Sr4ZnCdO6 (C2/m)

This crystal was derived from Sr2ZnO3 (Immm) by replacing 50% of the Zn by Cd in an ordered pattern.

Method
The geometry is from PBEsol (GPAW, 800 eV cutoff) under symmetry constraints. Single-point runs followed with the hybrid HSE06 (Quantum ESPRESSO). Values from the machine-learned potential MACE-MPA-0 follow a separate relaxation.

Computing times, on virtual CPUs of a shared Intel Xeon server
Method | k-points | One run
PBEsol (GPAW) | 5×5×5 | not given
r2SCAN (Quantum ESPRESSO) | 5×5×5 | 4.5 min on 16 CPUs
mBEEF (VASP) | 5×5×5 | not given
HSE06 (Quantum ESPRESSO) | 3×3×3 | 24 min on 16 CPUs
DSH (VASP) | 3×3×3 | not given
MACE-MPA-0 | n/a | under 1 s on 1 CPU
One run is the wall time to compute the 12-atom cell from scratch, at fixed geometry with those k-points, plus any analysis of its bands, orbitals and charges, which differs between methods. One run of DSH (VASP) leaves out the run for its permittivity.

A machine-learned potential finds that this structure, once disturbed, distorts and gains at least 42 meV per atom.

Structure
The crystal is monoclinic (C2/m). Its primitive cell in extended XYZ format, in Å:
12
Lattice="3.4435 4.0521 0 3.4408 -4.0497 0 -1.7218 -2.0261 -6.6083" pbc="T T T"
O 3.445 -1.901 0
O 3.439 1.904 0
O 1.72 -2.025 -4.483
O 1.722 2.026 -4.428
O 0 0 -2.18
O 3.442 0.001 -2.125
Cd 0 0 0
Zn 3.442 0.001 0
Sr 1.72 -2.025 -2.025
Sr 1.722 2.026 -1.993
Sr 0 0 -4.616
Sr 3.442 0.001 -4.584

Properties
Property | PBEsol | HSE06 | MACE-MPA-0
Band gap (eV) | 0.88 | 2.08 | n/a
Formation energy (eV/atom) | −2.201 | n/a | −2.283
Volume per atom (Å³) | 15.36 | n/a | 16.07
Bulk modulus (GPa) | 96 | n/a | 85
Shear modulus (GPa) | 46 | n/a | 43

In PBEsol the gap is direct in this ordered cell; the valence edge is mainly O p. The hybrid DSH in the program VASP disagrees on the band gap, giving 3.07 eV.

Stability
At 0 K, PBEsol finds it unstable, with imaginary vibration at the zone centre (down to 114i cm⁻¹).